WMoTiC3 (P-6)

WMoTiC3 was derived from WMoCrC3 (P-6; itself made from WC by substitution) by replacing Cr by Ti.

Our DFT code relaxed the cell in r2SCAN, with our DFT code's soft PAW datasets, plane waves to 500 eV, Gaussian smearing of 0.1 eV. That geometry also served for RPA@r2SCAN (VASP). A copy was also relaxed with the hybrid HSE06 (our DFT code) and PBEsol (our DFT code).

Computing times, on virtual CPUs of a shared AMD EPYC server
Method | k-points | One run
r2SCAN (our DFT code) | 9×9×14 | 48 s on 1 CPU
PBEsol (our DFT code) | 9×9×14 | 35 s on 1 CPU
revTPSS (VASP) | 9×9×14 | not given
HSE06 (our DFT code) | 7×7×11 | 36 s on 4 CPUs
RPA@r2SCAN (VASP) | n/a | not given
One run is the wall time to compute the 6-atom cell from scratch, at fixed geometry with those k-points, plus any analysis of its bands, orbitals and charges, which differs between methods. The RPA's time for a cell covers about twenty starts of its program, on the primitive cell and several k-meshes, which count as one run.

The formation energy's elemental references include diamond-cubic C. The RPA's numerical error is about 5 meV per atom in a crystal with a clear gap and 15 in one without, or at times three times that, so it doesn't resolve smaller differences. HSE06 tends to make a metal's bands too wide and its moments too large, so a GGA is often nearer to measurement. The density of states is a broadened average over interpolated bands, and can be 20% or more from the value at the Fermi level itself.

The crystal is hexagonal (P-6). Its primitive cell in extended XYZ format, in Å:
6
Lattice="5.095 0 0 -2.5475 4.4124 0 0 0 2.7965" pbc="T T T"
C 1.685 0.041 1.398
C 1.741 2.933 1.398
C 4.217 1.438 1.398
Ti 0 2.942 0
Mo 0 0 0
W 2.548 1.471 0

At 0 K, r2SCAN finds no imaginary vibration at the zone centre.

Formation energy (eV/atom): r2SCAN gives −0.173, HSE06 gives −0.102, PBEsol gives −0.169, RPA@r2SCAN gives −0.112
Volume per atom (Å³): r2SCAN gives 10.48, HSE06 gives 10.30, PBEsol gives 10.29
Bulk modulus (GPa): PBEsol gives 321
Density of states at E_F (states/eV per atom): r2SCAN gives 0.69, HSE06 gives 0.54, PBEsol gives 0.71
Shear modulus (GPa): PBEsol gives 180
Debye temperature from elasticity (K): PBEsol gives 652
Highest phonon at Γ (cm⁻¹): r2SCAN gives 664, HSE06 gives 680, PBEsol gives 669

It has no band gap in r2SCAN, and the states at the Fermi level are mainly Ti d, Mo d, C p and W d. It has none in HSE06 either.